Relaxed structures: InGaB2N4

In InGaB2N4, every Ga atom was replaced by Al or Sc. Each began in the structure of InGaB2N4, and the atoms and the lattice relaxed within its symmetry.

InGaB2N4 (I-42m), relaxed in r2SCAN+D3(BJ):
{"group": "I-42m", "cell": {"a": 4.071, "c": 8.804}, "sites": [["B", "4d", 0, 0.5, 0.25], ["Ga", "2b", 0, 0, 0.5], ["In", "2a", 0, 0, 0], ["N", "8i", 0.2346, 0.2346, 0.3433]]}

InScB2N4 (I-42m), relaxed in r2SCAN:
{"group": "I-42m", "cell": {"a": 4.079, "c": 9.345}, "sites": [["B", "4d", 0, 0.5, 0.25], ["In", "2a", 0, 0, 0], ["N", "8i", 0.2415, 0.2415, 0.339], ["Sc", "2b", 0, 0, 0.5]]}

InScB2N4 (I-42m), relaxed in r2SCAN+D3(BJ):
{"group": "I-42m", "cell": {"a": 4.064, "c": 9.33}, "sites": [["B", "4d", 0, 0.5, 0.25], ["In", "2a", 0, 0, 0], ["N", "8i", 0.2415, 0.2415, 0.3389], ["Sc", "2b", 0, 0, 0.5]]}

InScB2N4 (I-42m), held on the lattice of InGaB2N4, relaxed in r2SCAN:
{"group": "I-42m", "cell": {"a": 4.084, "c": 8.821}, "sites": [["B", "4d", 0, 0.5, 0.25], ["In", "2a", 0, 0, 0], ["N", "8i", 0.2422, 0.2422, 0.338], ["Sc", "2b", 0, 0, 0.5]]}
